Crystal record: Ba2Rh (P-3m1)

Ba2Rh was built from Ba2Au (P-3m1) by replacing Au by Rh.

How was it computed?
Structure relaxed by r2SCAN in our DFT code. Relaxed separately: the hybrid HSE06 (our DFT code).

Computing times, on virtual CPUs of a shared Intel Xeon server
Method | k-points | One run
r2SCAN (our DFT code) | 9×9×5 | 42 s on 1 CPU
TPSS (Quantum ESPRESSO) | 9×9×5 | not given
HSE06 (our DFT code) | 7×7×4 | 55 s on 2 CPUs
HISS+SOC (our DFT code) | 7×7×4 | 3.2 min on 8 CPUs
One run is the wall time to compute the 3-atom cell from scratch, at fixed geometry with those k-points, plus any analysis of its bands, orbitals and charges, which differs between methods.

The plasma energy is the unscreened one, from the bands' slopes on the Fermi surface, which was sampled on a fine grid of its own, and not on the k-mesh. It is not the plasmon's energy, which is shifted by transitions between bands. Among metals that have been measured, Drude fits to optical data mostly come within 10% of such values for simple and noble metals. They are up to about 40% lower for transition metals and their compounds, and lower still for strongly correlated ones. The mean over directions is a root mean square. The resistivity is only the part that phonons cause in a perfect, ordered crystal, by the Boltzmann equation with harmonic phonons and no thermal expansion. In tests, half of 74 compounds measured 1.1 to 2 times r2SCAN's value, or 1.2 to 2.1 times PBEsol's, in part from their defects. A quarter measured more, carbides often several times as much, and a few about a third less than was computed. The mean over directions is the inverse of the mean conductivity, and is near a polycrystal's value. HSE06 tends to make a metal's bands too wide and its moments too large, so a GGA is often nearer to measurement.

What does the calculation predict?
Method | Formation energy (eV/atom) | Volume per atom (Å³) | Resistivity from phonons at 300 K (mean over directions), in μΩ cm | Drude plasma energy (mean over directions), in eV
r2SCAN | −0.179 | 43.86 | 50.7 | 2.90
HSE06 | −0.245 | 44.45 | n/a | n/a

It has no band gap in r2SCAN, and the states at the Fermi level are mainly Ba s. It has none in HSE06 or HISS+SOC either. LDA in the program VASP disagrees on the volume per atom, giving 37.54 Å³. SOGGA in the program VASP disagrees on the volume per atom, giving 39.18 Å³.

What is known of its stability?
At 0 K, r2SCAN finds no imaginary vibration in a supercell of 54 atoms, though the machine-learned potential PET-OMAD-S finds it unstable against strain.

Where are the atoms?
{"space_group": "P-3m1 (No. 164)", "abc_angstrom": [4.504, 4.504, 7.491], "angles": [90, 90, 120], "sites": [["Ba", "2d", 0.3333, 0.6667, 0.2141], ["Rh", "1a", 0, 0, 0]]}